Relaxed structures: BaCoGa6

Hydrostatic pressure was applied to BaCoGa6. The atoms and the lattice relaxed at each pressure.

BaCoGa6 (P4/mmm), relaxed in PBEsol (GPAW):
{"group": "P4/mmm", "cell": {"a": 4.277, "c": 8.264}, "sites": [["Ba", "1a", 0, 0, 0], ["Co", "1b", 0, 0, 0.5], ["Ga", "2h", 0.5, 0.5, 0.1547], ["Ga", "4i", 0, 0.5, 0.3441]]}

BaCoGa6 (P4/mmm), at 5 GPa, relaxed in r2SCAN (VASP):
{"group": "P4/mmm", "cell": {"a": 4.224, "c": 8.069}, "sites": [["Ba", "1a", 0, 0, 0], ["Co", "1b", 0, 0, 0.5], ["Ga", "2h", 0.5, 0.5, 0.1563], ["Ga", "4i", 0, 0.5, 0.343]]}

BaCoGa6 (P4/mmm), at 5 GPa, relaxed in PBEsol (GPAW):
{"group": "P4/mmm", "cell": {"a": 4.191, "c": 8.122}, "sites": [["Ba", "1a", 0, 0, 0], ["Co", "1b", 0, 0, 0.5], ["Ga", "2h", 0.5, 0.5, 0.1534], ["Ga", "4i", 0, 0.5, 0.3424]]}

BaCoGa6 (P4/mmm), at 10 GPa, relaxed in r2SCAN (VASP):
{"group": "P4/mmm", "cell": {"a": 4.152, "c": 7.965}, "sites": [["Ba", "1a", 0, 0, 0], ["Co", "1b", 0, 0, 0.5], ["Ga", "2h", 0.5, 0.5, 0.1551], ["Ga", "4i", 0, 0.5, 0.3418]]}

BaCoGa6 (P4/mmm), at 10 GPa, relaxed in PBEsol (GPAW):
{"group": "P4/mmm", "cell": {"a": 4.125, "c": 8.012}, "sites": [["Ba", "1a", 0, 0, 0], ["Co", "1b", 0, 0, 0.5], ["Ga", "2h", 0.5, 0.5, 0.1525], ["Ga", "4i", 0, 0.5, 0.3412]]}

BaCoGa6 (P4/mmm), at 15 GPa, relaxed in r2SCAN (VASP):
{"group": "P4/mmm", "cell": {"a": 4.094, "c": 7.875}, "sites": [["Ba", "1a", 0, 0, 0], ["Co", "1b", 0, 0, 0.5], ["Ga", "2h", 0.5, 0.5, 0.1543], ["Ga", "4i", 0, 0.5, 0.3408]]}

BaCoGa6 (P4/mmm), at 15 GPa, relaxed in PBEsol (GPAW):
{"group": "P4/mmm", "cell": {"a": 4.071, "c": 7.919}, "sites": [["Ba", "1a", 0, 0, 0], ["Co", "1b", 0, 0, 0.5], ["Ga", "2h", 0.5, 0.5, 0.1518], ["Ga", "4i", 0, 0.5, 0.3403]]}
